Relaxed structures: Pb2ZrTiO6

Biaxial strain was applied to Pb2ZrTiO6 in the (001) plane. Positive strain is tensile. Indices refer to the conventional cell of the ordered crystal (Pmm2). On the tetragonal axes of the simpler crystal in which Ti and Zr aren't told apart, (001) is of the type {001}. The atoms and the rest of the lattice relaxed, so that the only stress is the imposed one.

Pb2ZrTiO6 (Pmm2), relaxed in r2SCAN (VASP):
{"group": "Pmm2", "cell": {"a": 4.03, "b": 7.975, "c": 4.299}, "sites": [["O", "1a", 0, 0, 0.5186], ["O", "1b", 0, 0.5, 0.5057], ["O", "1c", 0.5, 0, 0.9729], ["O", "1d", 0.5, 0.5, 0.0088], ["O", "2h", 0.5, 0.2619, 0.5129], ["Pb", "2g", 0, 0.2593, 0.8691], ["Ti", "1d", 0.5, 0.5, 0.4189], ["Zr", "1c", 0.5, 0, 0.4306]]}

Pb2ZrTiO6 (Pmm2), relaxed in SCAN (VASP):
{"group": "Pmm2", "cell": {"a": 4.021, "b": 7.958, "c": 4.29}, "sites": [["O", "1a", 0, 0, 0.5221], ["O", "1b", 0, 0.5, 0.5038], ["O", "1c", 0.5, 0, 0.9745], ["O", "1d", 0.5, 0.5, 0.0048], ["O", "2h", 0.5, 0.2622, 0.5134], ["Pb", "2g", 0, 0.2596, 0.8701], ["Ti", "1d", 0.5, 0.5, 0.4154], ["Zr", "1c", 0.5, 0, 0.432]]}

Pb2ZrTiO6 (Pmm2), -1% biaxial strain in the (001) plane, relaxed in r2SCAN (VASP):
{"group": "Pmm2", "cell": {"a": 3.991, "b": 7.899, "c": 4.378}, "sites": [["O", "1a", 0, 0, 0.5222], ["O", "1b", 0, 0.5, 0.5066], ["O", "1c", 0.5, 0, 0.9751], ["O", "1d", 0.5, 0.5, 0.0131], ["O", "2h", 0.5, 0.2616, 0.5153], ["Pb", "2g", 0, 0.2587, 0.8669], ["Ti", "1d", 0.5, 0.5, 0.4152], ["Zr", "1c", 0.5, 0, 0.4229]]}

Pb2ZrTiO6 (Pmm2), -1% biaxial strain in the (001) plane, relaxed in SCAN (VASP):
{"group": "Pmm2", "cell": {"a": 3.98, "b": 7.877, "c": 4.369}, "sites": [["O", "1a", 0, 0, 0.5256], ["O", "1b", 0, 0.5, 0.5037], ["O", "1c", 0.5, 0, 0.977], ["O", "1d", 0.5, 0.5, 0.0091], ["O", "2h", 0.5, 0.2618, 0.5155], ["Pb", "2g", 0, 0.259, 0.8681], ["Ti", "1d", 0.5, 0.5, 0.4122], ["Zr", "1c", 0.5, 0, 0.4249]]}

Pb2ZrTiO6 (Pmm2), -0.5% biaxial strain in the (001) plane, relaxed in r2SCAN (VASP):
{"group": "Pmm2", "cell": {"a": 4.012, "b": 7.939, "c": 4.335}, "sites": [["O", "1a", 0, 0, 0.5203], ["O", "1b", 0, 0.5, 0.506], ["O", "1c", 0.5, 0, 0.9739], ["O", "1d", 0.5, 0.5, 0.0108], ["O", "2h", 0.5, 0.2617, 0.514], ["Pb", "2g", 0, 0.259, 0.8682], ["Ti", "1d", 0.5, 0.5, 0.4172], ["Zr", "1c", 0.5, 0, 0.427]]}

Pb2ZrTiO6 (Pmm2), -0.5% biaxial strain in the (001) plane, relaxed in SCAN (VASP):
{"group": "Pmm2", "cell": {"a": 4.0, "b": 7.917, "c": 4.327}, "sites": [["O", "1a", 0, 0, 0.5237], ["O", "1b", 0, 0.5, 0.5036], ["O", "1c", 0.5, 0, 0.9756], ["O", "1d", 0.5, 0.5, 0.0068], ["O", "2h", 0.5, 0.262, 0.5143], ["Pb", "2g", 0, 0.2594, 0.8694], ["Ti", "1d", 0.5, 0.5, 0.4139], ["Zr", "1c", 0.5, 0, 0.4286]]}

Pb2ZrTiO6 (Pmm2), +0.5% biaxial strain in the (001) plane, relaxed in r2SCAN (VASP):
{"group": "Pmm2", "cell": {"a": 4.052, "b": 8.019, "c": 4.262}, "sites": [["O", "1a", 0, 0, 0.5163], ["O", "1b", 0, 0.5, 0.5055], ["O", "1c", 0.5, 0, 0.9722], ["O", "1d", 0.5, 0.5, 0.0072], ["O", "2h", 0.5, 0.2621, 0.5117], ["Pb", "2g", 0, 0.2596, 0.8697], ["Ti", "1d", 0.5, 0.5, 0.421], ["Zr", "1c", 0.5, 0, 0.4345]]}

Pb2ZrTiO6 (Pmm2), +0.5% biaxial strain in the (001) plane, relaxed in SCAN (VASP):
{"group": "Pmm2", "cell": {"a": 4.041, "b": 7.996, "c": 4.26}, "sites": [["O", "1a", 0, 0, 0.5203], ["O", "1b", 0, 0.5, 0.5037], ["O", "1c", 0.5, 0, 0.974], ["O", "1d", 0.5, 0.5, 0.0038], ["O", "2h", 0.5, 0.2623, 0.5124], ["Pb", "2g", 0, 0.2599, 0.8701], ["Ti", "1d", 0.5, 0.5, 0.4174], ["Zr", "1c", 0.5, 0, 0.4354]]}

Pb2ZrTiO6 (Pmm2), +1% biaxial strain in the (001) plane, relaxed in r2SCAN (VASP):
{"group": "Pmm2", "cell": {"a": 4.072, "b": 8.059, "c": 4.232}, "sites": [["O", "1a", 0, 0, 0.5143], ["O", "1b", 0, 0.5, 0.5054], ["O", "1c", 0.5, 0, 0.9717], ["O", "1d", 0.5, 0.5, 0.006], ["O", "2h", 0.5, 0.2622, 0.5108], ["Pb", "2g", 0, 0.2598, 0.8699], ["Ti", "1d", 0.5, 0.5, 0.4229], ["Zr", "1c", 0.5, 0, 0.4379]]}

Pb2ZrTiO6 (Pmm2), +1% biaxial strain in the (001) plane, relaxed in SCAN (VASP):
{"group": "Pmm2", "cell": {"a": 4.061, "b": 8.036, "c": 4.227}, "sites": [["O", "1a", 0, 0, 0.5161], ["O", "1b", 0, 0.5, 0.5048], ["O", "1c", 0.5, 0, 0.9722], ["O", "1d", 0.5, 0.5, 0.0043], ["O", "2h", 0.5, 0.2624, 0.5112], ["Pb", "2g", 0, 0.2599, 0.8699], ["Ti", "1d", 0.5, 0.5, 0.4218], ["Zr", "1c", 0.5, 0, 0.438]]}

Pb2ZrTiO6 (Pmm2), +1% biaxial strain in the (001) plane, other dimensions held, relaxed in r2SCAN (VASP):
{"group": "Pmm2", "cell": {"a": 4.072, "b": 8.059, "c": 4.293}, "sites": [["O", "1a", 0, 0, 0.5157], ["O", "1b", 0, 0.5, 0.5077], ["O", "1c", 0.5, 0, 0.9749], ["O", "1d", 0.5, 0.5, 0.0116], ["O", "2h", 0.5, 0.2621, 0.5127], ["Pb", "2g", 0, 0.2594, 0.8649], ["Ti", "1d", 0.5, 0.5, 0.421], ["Zr", "1c", 0.5, 0, 0.4336]]}

Pb2ZrTiO6 (Pmm2), +1% biaxial strain in the (001) plane, other dimensions held, relaxed in SCAN (VASP):
{"group": "Pmm2", "cell": {"a": 4.061, "b": 8.036, "c": 4.289}, "sites": [["O", "1a", 0, 0, 0.5178], ["O", "1b", 0, 0.5, 0.5072], ["O", "1c", 0.5, 0, 0.9752], ["O", "1d", 0.5, 0.5, 0.0104], ["O", "2h", 0.5, 0.2622, 0.5133], ["Pb", "2g", 0, 0.2595, 0.8645], ["Ti", "1d", 0.5, 0.5, 0.4201], ["Zr", "1c", 0.5, 0, 0.4333]]}
